Relaxed structures: Mn2RuAuSb2

A uniaxial stress strained Mn2RuAuSb2 along [110]. Positive strain is tensile. Indices refer to the conventional cell of the ordered crystal (P-4m2). On the cubic axes of the simpler crystal in which Au and Ru aren't told apart, [110] is of the type <100>. The atoms and the rest of the lattice relaxed, so that the only stress is the imposed one.

Mn2RuAuSb2 (P-4m2), spin-polarized, relaxed in rMS-RPBEl (VASP):
{"group": "P-4m2", "cell": {"a": 4.346, "c": 6.371}, "sites": [["Au", "1c", 0.5, 0.5, 0.5], ["Mn", "2g", 0, 0.5, 0.2367], ["Ru", "1a", 0, 0, 0], ["Sb", "2g", 0, 0.5, 0.7692]]}

Mn2RuAuSb2 (P-4m2), spin-polarized, relaxed in LDA (SIESTA):
{"group": "P-4m2", "cell": {"a": 4.271, "c": 6.245}, "sites": [["Au", "1c", 0.5, 0.5, 0.5], ["Mn", "2g", 0, 0.5, 0.2347], ["Ru", "1a", 0, 0, 0], ["Sb", "2g", 0, 0.5, 0.7659]]}

Mn2RuAuSb2 (P-4m2), +1% uniaxial strain along [110], spin-polarized, relaxed in PBEsol (VASP):
{"group": "C222", "cell": {"a": 6.051, "b": 6.138, "c": 6.244}, "sites": [["Au", "2c", 0, 0.5, 0.5], ["Mn", "4k", 0.25, 0.25, 0.761], ["Ru", "2a", 0, 0, 0], ["Sb", "4k", 0.25, 0.25, 0.2316]]}

Mn2RuAuSb2 (P-4m2), +1% uniaxial strain along [110], spin-polarized, relaxed in r2SCAN (VASP):
{"group": "C222", "cell": {"a": 6.164, "b": 6.251, "c": 6.315}, "sites": [["Au", "2c", 0, 0.5, 0.5], ["Mn", "4k", 0.25, 0.25, 0.7562], ["Ru", "2a", 0, 0, 0], ["Sb", "4k", 0.25, 0.25, 0.228]]}

Mn2RuAuSb2 (P-4m2), +1% uniaxial strain along [110], spin-polarized, relaxed in rMS-RPBEl (VASP):
{"group": "C222", "cell": {"a": 6.126, "b": 6.207, "c": 6.346}, "sites": [["Au", "2c", 0, 0.5, 0.5], ["Mn", "4k", 0.25, 0.25, 0.7632], ["Ru", "2a", 0, 0, 0], ["Sb", "4k", 0.25, 0.25, 0.2307]]}

Mn2RuAuSb2 (P-4m2), +1% uniaxial strain along [110], spin-polarized, relaxed in LDA (SIESTA):
{"group": "C222", "cell": {"a": 6.011, "b": 6.099, "c": 6.224}, "sites": [["Au", "2c", 0, 0.5, 0.5], ["Mn", "4k", 0.25, 0.25, 0.765], ["Ru", "2a", 0, 0, 0], ["Sb", "4k", 0.25, 0.25, 0.234]]}

Mn2RuAuSb2 (P-4m2), +2% uniaxial strain along [110], spin-polarized, relaxed in PBEsol (VASP):
{"group": "C222", "cell": {"a": 6.025, "b": 6.199, "c": 6.22}, "sites": [["Au", "2c", 0, 0.5, 0.5], ["Mn", "4k", 0.25, 0.25, 0.7606], ["Ru", "2a", 0, 0, 0], ["Sb", "4k", 0.25, 0.25, 0.2316]]}

Mn2RuAuSb2 (P-4m2), +2% uniaxial strain along [110], spin-polarized, relaxed in r2SCAN (VASP):
{"group": "C222", "cell": {"a": 6.138, "b": 6.313, "c": 6.291}, "sites": [["Au", "2c", 0, 0.5, 0.5], ["Mn", "4k", 0.25, 0.25, 0.7559], ["Ru", "2a", 0, 0, 0], ["Sb", "4k", 0.25, 0.25, 0.2279]]}

Mn2RuAuSb2 (P-4m2), +2% uniaxial strain along [110], spin-polarized, relaxed in rMS-RPBEl (VASP):
{"group": "C222", "cell": {"a": 6.112, "b": 6.269, "c": 6.301}, "sites": [["Au", "2c", 0, 0.5, 0.5], ["Mn", "4k", 0.25, 0.25, 0.7604], ["Ru", "2a", 0, 0, 0], ["Sb", "4k", 0.25, 0.25, 0.2301]]}

Mn2RuAuSb2 (P-4m2), +2% uniaxial strain along [110], spin-polarized, relaxed in LDA (SIESTA):
{"group": "C222", "cell": {"a": 5.986, "b": 6.159, "c": 6.199}, "sites": [["Au", "2c", 0, 0.5, 0.5], ["Mn", "4k", 0.25, 0.25, 0.7646], ["Ru", "2a", 0, 0, 0], ["Sb", "4k", 0.25, 0.25, 0.234]]}

Mn2RuAuSb2 (P-4m2), +3% uniaxial strain along [110], spin-polarized, relaxed in PBEsol (VASP):
{"group": "C222", "cell": {"a": 6.0, "b": 6.26, "c": 6.196}, "sites": [["Au", "2c", 0, 0.5, 0.5], ["Mn", "4k", 0.25, 0.25, 0.7601], ["Ru", "2a", 0, 0, 0], ["Sb", "4k", 0.25, 0.25, 0.2315]]}

Mn2RuAuSb2 (P-4m2), +3% uniaxial strain along [110], spin-polarized, relaxed in r2SCAN (VASP):
{"group": "C222", "cell": {"a": 6.116, "b": 6.375, "c": 6.264}, "sites": [["Au", "2c", 0, 0.5, 0.5], ["Mn", "4k", 0.25, 0.25, 0.7551], ["Ru", "2a", 0, 0, 0], ["Sb", "4k", 0.25, 0.25, 0.2278]]}

Mn2RuAuSb2 (P-4m2), +3% uniaxial strain along [110], spin-polarized, relaxed in rMS-RPBEl (VASP):
{"group": "C222", "cell": {"a": 6.089, "b": 6.33, "c": 6.277}, "sites": [["Au", "2c", 0, 0.5, 0.5], ["Mn", "4k", 0.25, 0.25, 0.7592], ["Ru", "2a", 0, 0, 0], ["Sb", "4k", 0.25, 0.25, 0.2297]]}

Mn2RuAuSb2 (P-4m2), +3% uniaxial strain along [110], spin-polarized, relaxed in LDA (SIESTA):
{"group": "C222", "cell": {"a": 5.959, "b": 6.22, "c": 6.176}, "sites": [["Au", "2c", 0, 0.5, 0.5], ["Mn", "4k", 0.25, 0.25, 0.7641], ["Ru", "2a", 0, 0, 0], ["Sb", "4k", 0.25, 0.25, 0.2339]]}

Mn2RuAuSb2 (P-4m2), +3% uniaxial strain along [110], other dimensions held, spin-polarized, relaxed in PBEsol (VASP):
{"group": "C222", "cell": {"a": 6.077, "b": 6.26, "c": 6.269}, "sites": [["Au", "2c", 0, 0.5, 0.5], ["Mn", "4k", 0.25, 0.25, 0.7611], ["Ru", "2a", 0, 0, 0], ["Sb", "4k", 0.25, 0.25, 0.2305]]}

Mn2RuAuSb2 (P-4m2), +3% uniaxial strain along [110], other dimensions held, spin-polarized, relaxed in r2SCAN (VASP):
{"group": "C222", "cell": {"a": 6.19, "b": 6.375, "c": 6.34}, "sites": [["Au", "2c", 0, 0.5, 0.5], ["Mn", "4k", 0.25, 0.25, 0.7559], ["Ru", "2a", 0, 0, 0], ["Sb", "4k", 0.25, 0.25, 0.2266]]}

Mn2RuAuSb2 (P-4m2), +3% uniaxial strain along [110], other dimensions held, spin-polarized, relaxed in rMS-RPBEl (VASP):
{"group": "C222", "cell": {"a": 6.146, "b": 6.33, "c": 6.372}, "sites": [["Au", "2c", 0, 0.5, 0.5], ["Mn", "4k", 0.25, 0.25, 0.7606], ["Ru", "2a", 0, 0, 0], ["Sb", "4k", 0.25, 0.25, 0.2285]]}

Mn2RuAuSb2 (P-4m2), +3% uniaxial strain along [110], other dimensions held, spin-polarized, relaxed in LDA (SIESTA):
{"group": "C222", "cell": {"a": 6.039, "b": 6.22, "c": 6.245}, "sites": [["Au", "2c", 0, 0.5, 0.5], ["Mn", "4k", 0.25, 0.25, 0.7654], ["Ru", "2a", 0, 0, 0], ["Sb", "4k", 0.25, 0.25, 0.2334]]}
